Relaxed structures from a DFT study of Au on In's site in ZnInGaO4 (R3m)

They can include metastable forms and reference structures, such as a clean host or a free molecule. Learned potentials proposed many of the starting structures, and made any amorphous part.

A periodic cell (AuGa9In8O36Zn9), relaxed in r2SCAN:
63
Lattice="-4.966 -8.6013 0 4.966 -8.6013 0 -1.6553 -4.7785 8.5883" pbc="T T T"
Zn -3.283 -5.755 0.054
O -1.66 -12.365 0.514
O 1.672 -12.409 0.541
O 3.316 -9.562 0.527
O -3.322 -9.528 0.541
O 1.637 -6.718 0.537
O -0.017 -3.821 0.536
O -0.049 -15.263 0.552
O 0.003 -9.57 0.554
O -1.594 -6.762 0.566
O -1.725 -14.276 2.43
O 1.719 -14.312 2.394
O -0.006 -17.138 2.484
Ga -0.014 -15.205 2.482
Ga -1.675 -12.381 2.51
Ga 1.68 -12.405 2.522
O 0.008 -11.483 2.503
O -3.333 -11.423 2.493
O 3.329 -11.427 2.518
Ga 0.006 -9.578 2.513
Ga -3.357 -9.524 2.509
Ga 3.351 -9.533 2.506
O 1.683 -8.629 2.533
Ga -1.633 -6.715 2.511
Ga 1.649 -6.698 2.505
O 0.009 -5.735 2.502
Ga -0.003 -3.819 2.523
O -1.676 -8.647 2.583
O 0.009 -14.94 4.325
O -1.54 -18.144 4.536
O -3.299 -15.328 4.46
O -4.963 -12.464 4.457
O -1.691 -12.357 4.462
O 1.696 -12.375 4.466
O 0.016 -9.566 4.464
O -3.438 -9.548 4.538
O -1.667 -6.712 4.458
In -1.63 -14.318 5.461
In 1.634 -14.319 5.491
In 0.003 -11.466 5.532
In -1.658 -8.617 5.5
In 1.659 -8.614 5.531
In -0.002 -5.755 5.523
Au -0.001 -17.22 5.551
In -3.337 -11.516 5.608
In 3.341 -11.509 5.61
O -1.544 -16.277 6.542
O -3.412 -7.683 6.539
O -3.269 -13.492 6.584
O -0.006 -13.359 6.597
O -1.661 -10.494 6.589
O 1.657 -10.497 6.603
O -0.011 -7.663 6.59
O -1.692 -4.875 6.599
O -4.96 -10.927 6.773
Zn 1.645 -16.243 8.547
Zn -3.31 -13.408 8.535
Zn -1.661 -21.939 8.557
Zn -1.624 -16.258 8.556
Zn -0.001 -13.393 8.55
Zn -1.658 -10.521 8.561
Zn 1.616 -10.48 8.581
Zn -0.026 -7.614 8.563

A periodic cell (AuGa9In8O36Zn9, atomic moments summing to 1.9 μB), relaxed in r2SCAN:
63
Lattice="-4.966 -8.6013 0 4.966 -8.6013 0 -1.6553 -4.7785 8.5883" pbc="T T T"
O 0.001 -15.286 0.535
O -1.656 -12.428 0.543
O 1.655 -12.425 0.549
O -3.303 -9.563 0.537
O 0 -9.558 0.543
O 3.306 -9.567 0.536
O -1.656 -6.692 0.543
O 1.658 -6.691 0.543
O -0.002 -3.824 0.544
O 0.004 -17.204 2.461
Ga 0.002 -15.298 2.507
O -1.65 -14.338 2.499
O 1.654 -14.338 2.498
Ga -1.653 -12.425 2.511
Ga 1.656 -12.424 2.516
O -3.309 -11.469 2.496
O 0.002 -11.47 2.494
O 3.312 -11.467 2.503
Ga -3.311 -9.557 2.506
Ga 0.002 -9.559 2.511
Ga 3.317 -9.556 2.507
O -1.654 -8.602 2.498
O 1.66 -8.604 2.493
Ga -1.654 -6.69 2.513
Ga 1.657 -6.69 2.511
O 0.002 -5.734 2.49
Ga 0.001 -3.823 2.514
O -1.679 -18.168 4.462
O -3.316 -15.289 4.46
O 0 -15.267 4.463
O -4.967 -12.428 4.463
O -1.652 -12.423 4.461
O 1.652 -12.425 4.463
O -3.287 -9.571 4.461
O 0.001 -9.56 4.461
O -1.654 -6.686 4.462
In -1.659 -14.33 5.529
In 1.657 -14.332 5.537
In -3.309 -11.471 5.531
In -0.001 -11.468 5.537
In 3.307 -11.471 5.533
In -1.652 -8.601 5.529
In 1.649 -8.599 5.531
In -0.003 -5.732 5.536
Au -0.001 -17.202 5.553
O -1.699 -16.221 6.607
O -3.314 -13.377 6.595
O -0.004 -13.376 6.596
O -4.966 -10.553 6.605
O -1.656 -10.511 6.597
O 1.651 -10.51 6.593
O -3.274 -7.626 6.605
O -0.004 -7.643 6.596
O -1.656 -4.776 6.603
Zn -1.651 -16.251 8.572
Zn -3.309 -13.381 8.562
Zn 0.001 -13.383 8.565
Zn -4.964 -10.507 8.571
Zn -1.654 -10.515 8.566
Zn 1.657 -10.515 8.56
Zn -3.317 -7.656 8.567
Zn 0 -7.651 8.564
Zn -1.654 -4.783 8.575

A periodic cell (AuGa9In8O36Zn9, charge +2), relaxed in r2SCAN:
63
Lattice="-4.966 -8.6013 0 4.966 -8.6013 0 -1.6553 -4.7785 8.5883" pbc="T T T"
Zn 0.016 -11.479 0.033
O 0.015 -15.268 0.485
O -1.661 -12.432 0.538
O -3.298 -9.567 0.502
O 0.004 -9.551 0.537
O 3.298 -9.583 0.485
O 1.672 -12.436 0.574
O -1.675 -6.686 0.559
O 1.666 -6.697 0.553
O -0.013 -3.811 0.558
O -0.004 -17.2 2.403
Ga 0.002 -15.311 2.442
Ga -3.329 -9.546 2.443
Ga 3.329 -9.547 2.441
Ga -1.649 -12.421 2.508
Ga 1.65 -12.421 2.531
O 0.001 -11.469 2.472
Ga 0 -9.565 2.508
O -1.678 -8.619 2.55
Ga -1.666 -6.695 2.534
Ga 1.664 -6.695 2.521
O -0.001 -5.734 2.519
Ga 0 -3.812 2.533
O 1.624 -14.351 2.579
O -1.622 -14.349 2.553
O -3.307 -11.439 2.551
O 3.307 -11.432 2.574
O 1.683 -8.624 2.554
O -1.522 -18.075 4.507
O -0.007 -15.449 4.509
O -3.297 -15.3 4.49
O -4.963 -12.407 4.498
O -1.643 -12.415 4.462
O 1.639 -12.414 4.469
O -0.003 -9.574 4.463
O -3.443 -9.481 4.506
O -1.668 -6.703 4.499
Au -0.003 -17.204 5.535
In -1.664 -14.316 5.51
In 1.66 -14.315 5.51
In -3.293 -11.484 5.514
In 3.295 -11.483 5.51
In -1.635 -8.61 5.516
In 1.636 -8.604 5.51
In 0 -5.733 5.545
In -0.003 -11.468 5.551
O -1.53 -16.319 6.572
O -3.304 -13.373 6.593
O -0.005 -13.41 6.562
O -1.684 -10.497 6.591
O 1.678 -10.493 6.562
O -4.96 -10.372 6.558
O -3.433 -7.722 6.558
O -0.002 -7.654 6.592
O -1.662 -4.775 6.585
Zn -0.005 -13.378 8.535
Zn 1.65 -10.51 8.536
Zn -1.651 -4.781 8.545
Zn -3.304 -13.373 8.559
Zn -4.953 -10.489 8.575
Zn -1.657 -10.515 8.584
Zn -3.325 -7.67 8.576
Zn -0.004 -7.658 8.557

A periodic cell (AuGa9In8O36Zn9, charge -2), relaxed in r2SCAN:
63
Lattice="-4.966 -8.6013 0 4.966 -8.6013 0 -1.6553 -4.7785 8.5883" pbc="T T T"
Zn 1.63 -14.348 0.008
Zn 3.305 -11.45 0.009
O -1.664 -12.444 0.544
O -3.301 -9.565 0.519
O 0.01 -9.544 0.543
O -1.652 -6.684 0.521
O 1.655 -6.69 0.518
O -0.002 -3.831 0.52
O -0.025 -15.302 0.581
O 1.635 -12.419 0.569
O 3.303 -9.537 0.579
O -3.319 -11.497 2.425
O -1.636 -8.58 2.423
O 0.003 -5.736 2.423
O 0.025 -17.219 2.463
O -1.671 -14.341 2.471
O 1.669 -14.334 2.457
Ga -1.666 -12.435 2.509
Ga 1.646 -12.421 2.511
O -0.016 -11.459 2.478
O 3.315 -11.485 2.453
Ga -3.292 -9.569 2.515
Ga 0.003 -9.543 2.509
O 1.65 -8.583 2.466
Ga -1.647 -6.685 2.487
Ga 1.649 -6.686 2.495
Ga 0 -3.834 2.487
Ga -0.002 -15.309 2.566
Ga 3.322 -9.548 2.563
O -3.35 -15.268 4.423
O 0.005 -15.163 4.44
O -4.971 -12.459 4.413
O -1.656 -12.435 4.445
O 1.636 -12.413 4.435
O -3.106 -9.674 4.377
O 0.008 -9.551 4.444
O 3.194 -9.631 4.434
O -1.627 -6.668 4.414
In -1.645 -14.363 5.511
In 1.637 -14.327 5.492
In -0.019 -11.456 5.526
In 3.299 -11.456 5.492
In -3.333 -11.447 5.504
In -1.684 -8.593 5.505
In 1.685 -8.596 5.509
In -0.003 -5.73 5.56
Au 0.149 -17.283 6.238
O -3.306 -13.359 6.574
O -0.008 -13.346 6.598
O -1.653 -10.514 6.595
O 1.625 -10.522 6.597
O -0.012 -7.658 6.572
O -1.672 -4.766 6.58
O -1.942 -16.081 6.677
O -5.019 -10.867 6.686
O -3.017 -7.414 6.69
Zn -3.304 -13.377 8.537
Zn -1.656 -10.513 8.545
Zn 0 -7.655 8.535
Zn -1.675 -16.238 8.568
Zn 0.009 -13.383 8.554
Zn 1.663 -10.522 8.553
Zn -1.661 -4.781 8.559

A periodic cell (AuGa9In8O36Zn9, charge -1, atomic moments summing to 0.9 μB), relaxed in r2SCAN:
63
Lattice="-4.966 -8.6013 0 4.966 -8.6013 0 -1.6553 -4.7785 8.5883" pbc="T T T"
Zn 1.622 -8.588 0.008
Zn -1.64 -2.879 0.045
O 1.641 -12.443 0.545
O -0.032 -9.574 0.542
O -1.656 -6.686 0.543
O 1.664 -6.666 0.545
O -0.002 -15.307 0.568
O -1.649 -12.423 0.564
O -3.331 -9.567 0.564
O 3.277 -9.531 0.575
O 0.065 -3.847 0.56
O 3.324 -11.525 2.404
O 1.598 -8.568 2.442
O -0.032 -17.227 2.514
O 1.651 -14.359 2.496
O -1.639 -14.337 2.513
Ga -1.642 -12.421 2.523
Ga 1.656 -12.448 2.526
O -3.292 -11.459 2.535
O 0.014 -11.467 2.511
Ga -0.022 -9.555 2.525
Ga 3.258 -9.579 2.515
Ga -3.332 -9.55 2.548
O -1.674 -8.598 2.475
Ga -1.652 -6.69 2.52
Ga 1.658 -6.677 2.514
O 0.004 -5.741 2.492
Ga 0.025 -3.834 2.512
Ga 0 -15.32 2.552
O 3.013 -9.741 4.353
O -3.298 -15.277 4.457
O 0.028 -15.26 4.503
O 1.648 -12.468 4.469
O -4.96 -12.424 4.452
O -1.643 -12.43 4.471
O -0.046 -9.553 4.469
O -3.258 -9.55 4.493
O -1.625 -6.673 4.452
In -3.307 -11.458 5.528
In 0.01 -11.466 5.537
In 3.302 -11.456 5.528
In 1.666 -8.619 5.507
In 0.008 -5.726 5.541
Au 0.013 -17.195 5.598
In -1.644 -14.335 5.551
In 1.684 -14.342 5.597
In -1.645 -8.572 5.591
O -1.717 -16.225 6.605
O -3.308 -13.366 6.605
O -0.005 -13.363 6.627
O -4.973 -10.562 6.603
O -1.65 -10.524 6.607
O 1.637 -10.52 6.627
O 0.079 -7.632 6.593
O -1.61 -4.721 6.614
O -2.943 -7.435 6.771
Zn 0.012 -7.641 8.547
Zn -3.296 -19.113 8.581
Zn -0.014 -19.126 8.562
Zn -1.649 -16.257 8.557
Zn -3.338 -13.384 8.577
Zn 3.286 -13.399 8.578
Zn -1.653 -10.516 8.566

A periodic cell (AuGa9In8O36Zn9, charge +1, atomic moments summing to 0.9 μB), relaxed in r2SCAN:
63
Lattice="-4.966 -8.6013 0 4.966 -8.6013 0 -1.6553 -4.7785 8.5883" pbc="T T T"
Zn -0.011 -11.464 0.026
O 0.019 -15.282 0.5
O -1.665 -12.453 0.547
O -3.284 -9.573 0.517
O 3.311 -9.58 0.5
O 0.019 -9.537 0.547
O -1.687 -6.664 0.546
O -0.039 -3.812 0.545
O 1.658 -12.427 0.568
O 1.664 -6.698 0.553
O 0.028 -17.219 2.426
Ga 0.007 -15.327 2.469
O -1.621 -14.366 2.534
Ga -1.649 -12.442 2.511
Ga 1.647 -12.418 2.525
O -3.309 -11.489 2.489
O -0.005 -11.466 2.478
Ga -3.281 -9.574 2.472
Ga 0.019 -9.554 2.511
Ga 3.345 -9.546 2.47
O -1.636 -8.594 2.49
O 1.699 -8.617 2.537
Ga -1.663 -6.685 2.52
Ga 1.663 -6.695 2.523
O -0.003 -5.733 2.493
Ga -0.008 -3.819 2.521
O 1.625 -14.345 2.574
O 3.304 -11.436 2.574
O -3.25 -9.593 4.425
O -1.557 -18.07 4.513
O -0.029 -15.42 4.511
O -3.329 -15.281 4.476
O -4.966 -12.413 4.484
O -1.638 -12.441 4.461
O 1.641 -12.415 4.466
O 0.023 -9.566 4.462
O -1.666 -6.696 4.483
Au -0.007 -17.197 5.536
In -1.685 -14.326 5.549
In 1.653 -14.328 5.506
In -3.287 -11.471 5.507
In -0.003 -11.468 5.546
In 3.302 -11.472 5.51
In -1.642 -8.62 5.506
In 1.631 -8.58 5.55
In -0.011 -5.729 5.554
O -4.952 -10.391 6.547
O -3.41 -7.719 6.547
O -1.74 -16.198 6.648
O 0.002 -13.402 6.571
O -3.33 -13.343 6.605
O -1.657 -10.51 6.604
O 1.674 -10.503 6.572
O -0.042 -7.647 6.606
O -1.672 -4.77 6.591
Zn 0.008 -13.378 8.541
Zn 1.655 -10.523 8.543
Zn -0.002 -19.083 8.551
Zn 1.628 -16.263 8.552
Zn -3.295 -13.362 8.575
Zn -1.657 -10.514 8.582
Zn -0.009 -7.669 8.575
Zn -1.636 -4.791 8.559

A periodic cell (AuGa9In8O36Zn9, charge -2), relaxed in r2SCAN:
63
Lattice="-4.966 -8.6013 0 4.966 -8.6013 0 -1.6553 -4.7785 8.5883" pbc="T T T"
Zn 1.654 -14.34 0.066
Zn 3.329 -11.438 0.07
O -1.635 -12.438 0.541
O -3.279 -9.556 0.506
O 0.04 -9.536 0.541
O -1.621 -6.672 0.517
O 1.671 -6.678 0.523
O 0.02 -3.831 0.518
O 0 -15.307 0.587
O 1.626 -12.392 0.61
O 3.335 -9.521 0.587
O -3.295 -11.5 2.403
O 3.346 -11.483 2.445
O -1.603 -8.567 2.399
O 0.03 -5.73 2.448
O 0.061 -17.221 2.482
O -1.646 -14.34 2.457
O 1.702 -14.33 2.451
Ga -1.641 -12.435 2.513
Ga 1.659 -12.405 2.523
O -0.008 -11.441 2.511
Ga -3.258 -9.567 2.495
Ga 0.033 -9.53 2.514
O 1.681 -8.575 2.457
Ga -1.614 -6.679 2.49
Ga 1.676 -6.682 2.501
Ga 0.029 -3.832 2.492
Ga 0.023 -15.311 2.571
Ga 3.354 -9.539 2.571
O -3.011 -9.708 4.341
O -3.314 -15.269 4.435
O 0.04 -15.151 4.43
O -1.632 -12.457 4.448
O -4.937 -12.443 4.421
O 1.661 -12.408 4.431
O 3.222 -9.638 4.429
O 0.056 -9.53 4.449
O -1.606 -6.675 4.42
In -1.599 -14.385 5.529
In 1.656 -14.315 5.471
In -3.289 -11.457 5.5
In 3.311 -11.451 5.474
In 0.006 -11.45 5.511
In -1.635 -8.593 5.503
In 1.746 -8.595 5.529
In 0.024 -5.728 5.55
Au 0.503 -17.465 6.456
O -3.28 -13.361 6.577
O 0.026 -13.334 6.598
O -1.606 -10.521 6.589
O 1.649 -10.527 6.602
O 0.02 -7.65 6.578
O -1.647 -4.762 6.569
O -1.818 -16.132 6.662
O -5.044 -10.854 6.699
O -3.029 -7.371 6.703
Zn -3.271 -13.368 8.542
Zn -1.63 -10.506 8.537
Zn 0.027 -7.656 8.543
Zn -1.639 -4.772 8.545
Zn -3.279 -19.122 8.559
Zn -1.665 -16.22 8.558
Zn 0.038 -13.369 8.554

A periodic cell (AuGa9In8O36Zn9, charge -2), relaxed in r2SCAN:
63
Lattice="-4.966 -8.6013 0 4.966 -8.6013 0 -1.6553 -4.7785 8.5883" pbc="T T T"
Zn -0.012 -11.462 0.003
Zn 3.3 -11.487 0.018
Zn 1.657 -8.584 0.009
O -3.303 -9.583 0.539
O -1.664 -6.657 0.536
O 1.676 -6.659 0.546
O 0.027 -3.848 0.541
O 0.013 -15.339 0.59
O -1.646 -12.467 0.58
O 1.628 -12.444 0.555
O 0.009 -9.545 0.563
O 3.304 -9.534 0.584
O -3.298 -11.522 2.447
O 3.314 -11.523 2.41
O -1.633 -8.563 2.402
O 1.635 -8.559 2.441
O 0.02 -17.263 2.531
O -1.616 -14.371 2.52
O 1.641 -14.355 2.512
Ga -1.64 -12.452 2.535
Ga 1.645 -12.442 2.527
O 0.003 -11.457 2.506
Ga -3.269 -9.592 2.514
Ga 3.288 -9.576 2.528
Ga 0.003 -9.532 2.539
Ga -1.65 -6.674 2.511
Ga 1.663 -6.674 2.517
O 0.006 -5.738 2.465
Ga 0.012 -3.839 2.497
Ga 0.016 -15.358 2.596
O -3.326 -15.247 4.441
O -4.963 -12.425 4.435
O -2.995 -9.714 4.357
O 3.021 -9.716 4.361
O -1.626 -6.658 4.437
O 0.018 -15.284 4.544
O -1.627 -12.465 4.47
O 1.643 -12.454 4.463
O -0.001 -9.533 4.469
In -3.301 -11.437 5.51
In 0.005 -11.45 5.53
In 3.313 -11.435 5.515
In 1.681 -8.584 5.541
In -1.655 -14.338 5.582
In 1.669 -14.332 5.579
In -1.682 -8.579 5.566
In 0.006 -5.725 5.564
Au 0.029 -17.205 5.736
O -3.335 -13.306 6.608
O 0.004 -13.338 6.632
O -4.966 -10.602 6.616
O -1.632 -10.525 6.617
O 1.644 -10.522 6.627
O 0.016 -7.643 6.587
O -1.618 -4.699 6.601
O -2.012 -16.028 6.736
O -2.89 -7.371 6.781
Zn 0.017 -7.68 8.543
Zn -3.267 -19.14 8.579
Zn -0.027 -19.129 8.563
Zn -3.302 -13.371 8.579
Zn -1.646 -10.516 8.564
Zn -1.658 -4.817 8.562

A periodic cell (AuGa25In24O100Zn25), relaxed in r2SCAN:
175
Lattice="-8.2766 -4.7785 8.5883 0 9.557 8.5883 -8.2766 4.7785 -8.5883" pbc="T T T"
Ga -9.887 3.858 -6.07
Ga -6.667 3.858 -6.069
O -8.277 4.86 -6.092
Ga -8.277 6.787 -6.101
O -8.274 7.049 -4.248
O -9.804 3.841 -4.041
O -6.751 3.839 -4.041
In -11.566 4.773 -3.052
In -4.989 4.773 -3.056
In -9.906 7.686 -3.09
In -6.647 7.686 -3.083
In -8.278 10.528 -3.054
In -13.23 1.908 -3.037
In -9.908 1.86 -2.984
In -6.647 1.86 -2.985
In -3.325 1.907 -3.039
Au -8.277 4.769 -3.023
O -11.571 2.874 -1.985
O -4.983 2.875 -1.987
O -9.812 5.713 -2.035
O -6.74 5.712 -2.036
O -8.278 8.644 -1.966
O -8.277 2.448 -1.824
Zn -8.277 2.811 0.042
Zn -14.867 2.894 -0.003
Zn -11.581 2.859 -0.011
Zn -4.975 2.859 -0.015
Zn -1.689 2.894 -0.008
Zn -9.897 5.71 -0.024
Zn -6.657 5.709 -0.024
Zn -13.22 5.757 -0.011
Zn -3.335 5.756 -0.012
Zn -11.568 8.611 -0.014
Zn -8.277 8.609 -0.008
Zn -4.985 8.612 -0.013
O -13.224 1.888 0.547
O -3.33 1.889 0.547
O -11.564 4.778 0.532
O -4.99 4.776 0.532
O -9.928 7.619 0.537
O -6.626 7.618 0.537
O -9.967 1.879 0.591
O -6.586 1.878 0.592
O -8.277 4.736 0.554
O -8.277 10.524 0.572
O -14.839 2.91 2.418
O -1.713 2.912 2.428
Ga -11.602 -0.965 2.531
Ga -8.276 -0.963 2.533
Ga -4.951 -0.964 2.532
O -9.94 -0.022 2.533
O -6.611 -0.021 2.536
Ga -13.237 1.909 2.522
Ga -9.94 1.894 2.537
Ga -6.611 1.896 2.539
Ga -3.313 1.91 2.521
O -8.276 2.843 2.51
O -11.591 2.87 2.521
O -4.959 2.87 2.524
Ga -14.878 4.809 2.504
Ga -11.578 4.777 2.52
Ga -8.276 4.757 2.529
Ga -4.973 4.777 2.52
Ga -1.674 4.81 2.504
O -9.922 5.72 2.499
O -6.63 5.72 2.5
O -13.213 5.752 2.479
O -3.337 5.751 2.479
Ga -9.925 7.633 2.519
Ga -6.627 7.633 2.519
Ga -13.229 7.66 2.519
Ga -3.323 7.659 2.519
O -11.567 8.61 2.506
O -8.276 8.592 2.479
O -4.984 8.61 2.505
Ga -11.568 10.524 2.532
Ga -8.276 10.515 2.536
Ga -4.984 10.524 2.531
O -9.921 11.513 2.534
O -6.63 11.514 2.534
O -13.277 -0.014 2.563
O -3.276 -0.012 2.56
O -11.609 -0.96 4.481
O -8.278 -0.957 4.487
O -4.943 -0.96 4.482
O -13.268 1.908 4.48
O -9.945 1.907 4.485
O -6.611 1.907 4.487
O -3.286 1.905 4.481
O -14.877 4.839 4.453
O -11.593 4.778 4.475
O -8.278 4.759 4.476
O -4.962 4.779 4.476
O -1.678 4.841 4.453
O -9.93 7.618 4.467
O -6.625 7.619 4.467
O -13.242 7.651 4.468
O -3.313 7.65 4.469
O -11.564 10.518 4.483
O -8.278 10.456 4.46
O -4.991 10.517 4.483
In -11.605 2.867 5.547
In -4.949 2.866 5.547
In -14.901 8.61 5.543
In -11.589 8.584 5.535
In -4.965 8.584 5.535
In -1.654 8.61 5.544
In -8.277 -2.859 5.555
In -9.943 -0.003 5.553
In -6.611 -0.003 5.554
In -8.277 2.858 5.555
In -13.245 5.74 5.553
In -9.934 5.719 5.551
In -6.621 5.719 5.552
In -3.309 5.739 5.555
In -8.278 8.571 5.559
O -9.949 -1.91 6.609
O -6.606 -1.909 6.61
O -11.627 0.954 6.604
O -8.278 0.952 6.604
O -4.929 0.954 6.606
O -13.27 3.814 6.604
O -9.942 3.811 6.611
O -6.612 3.81 6.611
O -3.282 3.812 6.603
O -14.902 6.707 6.61
O -11.595 6.674 6.615
O -8.278 6.661 6.616
O -4.959 6.673 6.615
O -1.653 6.708 6.612
O -9.96 9.467 6.622
O -6.594 9.466 6.619
O -13.242 9.552 6.6
O -3.314 9.552 6.601
Zn -8.278 -4.729 8.57
Zn -8.278 0.975 8.57
Zn -9.937 3.832 8.579
Zn -6.617 3.833 8.58
Zn -14.912 6.712 8.578
Zn -11.6 6.689 8.584
Zn -8.276 6.691 8.584
Zn -4.953 6.689 8.585
Zn -1.642 6.711 8.578
Zn -13.248 9.549 8.565
Zn -9.937 9.544 8.583
Zn -6.616 9.544 8.579
Zn -3.307 9.549 8.566
O -8.28 -2.813 9.12
O -9.946 0.04 9.115
O -6.61 0.043 9.116
O -11.601 2.89 9.137
O -8.277 2.886 9.139
O -4.952 2.891 9.137
O -13.268 5.744 9.149
O -9.939 5.744 9.146
O -6.614 5.743 9.147
O -3.286 5.743 9.15
O -14.916 8.625 9.141
O -1.639 8.624 9.141
O -11.61 8.598 9.16
O -8.275 8.6 9.156
O -4.946 8.598 9.161
O -8.275 0.96 11.075
Ga -8.276 2.871 11.108
O -9.936 3.823 11.092
O -6.616 3.823 11.092
Ga -9.935 5.734 11.116
Ga -6.617 5.735 11.115
O -11.597 6.681 11.103
O -8.276 6.683 11.101
O -4.954 6.682 11.103
O -8.277 2.881 13.057
O -9.937 5.742 13.065
O -6.617 5.743 13.065
O -8.278 4.791 15.194

A periodic cell (AuGa25In24O100Zn25, charge +2), relaxed in r2SCAN:
175
Lattice="-8.2766 -4.7785 8.5883 0 9.557 8.5883 -8.2766 4.7785 -8.5883" pbc="T T T"
Ga -9.906 3.834 -6.146
Ga -6.64 3.835 -6.147
O -8.273 4.777 -6.134
Ga -8.272 6.663 -6.146
O -9.798 3.899 -4.052
O -6.754 3.9 -4.051
O -8.275 6.534 -4.051
In -13.247 1.906 -3.07
In -9.947 1.892 -3.052
In -6.602 1.892 -3.051
In -3.302 1.907 -3.069
In -4.939 4.772 -3.051
In -6.611 7.669 -3.052
In -8.274 10.52 -3.069
In -11.609 4.773 -3.05
Au -8.276 4.778 -3.025
In -9.937 7.668 -3.05
O -11.572 2.874 -2.007
O -4.976 2.874 -2.007
O -8.275 3.008 -2.007
O -9.807 5.662 -2.006
O -6.742 5.663 -2.008
O -8.274 8.585 -2.007
Zn -11.598 2.86 -0.019
Zn -8.274 2.876 0.04
Zn -4.946 2.857 -0.018
Zn -9.918 5.727 0.038
Zn -6.627 5.729 0.04
Zn -8.275 8.616 -0.019
O -9.931 1.923 0.529
O -6.615 1.922 0.529
O -11.576 4.771 0.528
O -4.971 4.77 0.529
O -9.919 7.641 0.529
O -6.63 7.642 0.529
O -13.26 1.899 0.568
O -3.284 1.897 0.57
O -8.274 4.778 0.558
O -8.274 10.536 0.569
Ga -11.593 -0.957 2.518
Ga -8.274 -0.952 2.514
Ga -4.955 -0.957 2.518
O -9.939 0.006 2.486
O -6.608 0.005 2.487
Ga -13.254 1.902 2.532
Ga -9.935 1.911 2.523
Ga -6.613 1.91 2.523
Ga -3.292 1.901 2.534
O -11.599 2.858 2.499
O -8.273 2.862 2.481
O -4.947 2.857 2.499
Ga -14.9 4.771 2.518
Ga -11.588 4.773 2.523
Ga -8.274 4.778 2.536
Ga -4.96 4.773 2.523
Ga -1.648 4.77 2.519
O -13.239 5.722 2.486
O -9.933 5.735 2.48
O -6.614 5.735 2.48
O -3.308 5.721 2.487
Ga -13.237 7.643 2.514
Ga -9.927 7.65 2.523
Ga -6.622 7.65 2.523
Ga -3.312 7.643 2.515
O -11.574 8.606 2.486
O -8.274 8.618 2.499
O -4.973 8.605 2.486
Ga -11.581 10.519 2.518
Ga -8.274 10.528 2.533
Ga -4.967 10.519 2.519
O -13.283 -0.021 2.582
O -3.264 -0.021 2.581
O -14.933 2.839 2.583
O -1.613 2.838 2.582
O -9.924 11.514 2.583
O -6.623 11.515 2.583
O -11.591 -0.953 4.466
O -4.956 -0.954 4.466
O -8.274 -0.944 4.458
O -13.256 1.902 4.5
O -9.934 1.913 4.472
O -6.614 1.912 4.473
O -3.291 1.901 4.502
O -14.897 4.772 4.466
O -11.587 4.775 4.473
O -8.275 4.778 4.47
O -4.962 4.773 4.473
O -1.651 4.77 4.467
O -13.231 7.64 4.457
O -9.928 7.648 4.473
O -6.623 7.648 4.472
O -3.318 7.639 4.458
O -11.58 10.516 4.466
O -8.275 10.53 4.501
O -4.97 10.516 4.466
In -8.273 -2.865 5.509
In -9.927 0.003 5.54
In -6.621 0.002 5.54
In -13.237 5.736 5.539
In -3.311 5.734 5.54
In -14.893 8.599 5.509
In -11.585 8.597 5.539
In -4.965 8.597 5.54
In -1.655 8.598 5.51
In -11.577 2.872 5.558
In -8.274 2.866 5.554
In -4.97 2.87 5.559
In -9.93 5.734 5.555
In -6.618 5.734 5.554
In -8.275 8.592 5.558
O -9.933 -1.916 6.579
O -6.613 -1.916 6.579
O -11.602 0.95 6.612
O -8.273 0.945 6.61
O -4.945 0.948 6.613
O -13.254 3.811 6.612
O -9.93 3.823 6.609
O -6.618 3.822 6.609
O -3.293 3.81 6.613
O -14.901 6.687 6.579
O -11.594 6.694 6.61
O -8.275 6.69 6.609
O -4.955 6.693 6.61
O -1.647 6.686 6.579
O -13.241 9.562 6.579
O -9.927 9.574 6.611
O -6.623 9.574 6.612
O -3.307 9.561 6.579
Zn -9.931 -1.917 8.531
Zn -6.614 -1.916 8.53
Zn -14.901 6.688 8.53
Zn -1.647 6.688 8.53
Zn -13.242 9.562 8.529
Zn -3.305 9.56 8.531
Zn -8.274 0.942 8.58
Zn -11.575 0.952 8.589
Zn -4.971 0.952 8.589
Zn -13.238 3.832 8.588
Zn -9.928 3.823 8.579
Zn -6.62 3.823 8.578
Zn -3.309 3.831 8.589
Zn -11.596 6.696 8.58
Zn -8.274 6.688 8.579
Zn -4.952 6.695 8.58
Zn -9.937 9.551 8.588
Zn -6.611 9.551 8.589
O -8.272 -2.869 9.093
O -9.929 -0.035 9.148
O -6.617 -0.035 9.147
O -11.589 2.864 9.136
O -8.274 2.854 9.131
O -4.959 2.864 9.135
O -13.27 5.75 9.147
O -9.94 5.74 9.13
O -6.608 5.74 9.131
O -3.278 5.749 9.147
O -14.896 8.601 9.092
O -11.613 8.619 9.147
O -8.274 8.607 9.135
O -4.934 8.618 9.147
O -1.651 8.6 9.094
O -8.274 0.947 11.085
Ga -8.274 2.865 11.095
O -9.932 3.82 11.08
O -6.615 3.82 11.08
Ga -9.931 5.734 11.094
Ga -6.618 5.734 11.094
O -11.591 6.693 11.085
O -8.274 6.693 11.08
O -4.957 6.693 11.085
O -8.274 2.863 13.039
O -9.933 5.735 13.039
O -6.616 5.735 13.039
O -8.274 4.778 15.148
Zn -8.274 4.778 17.094
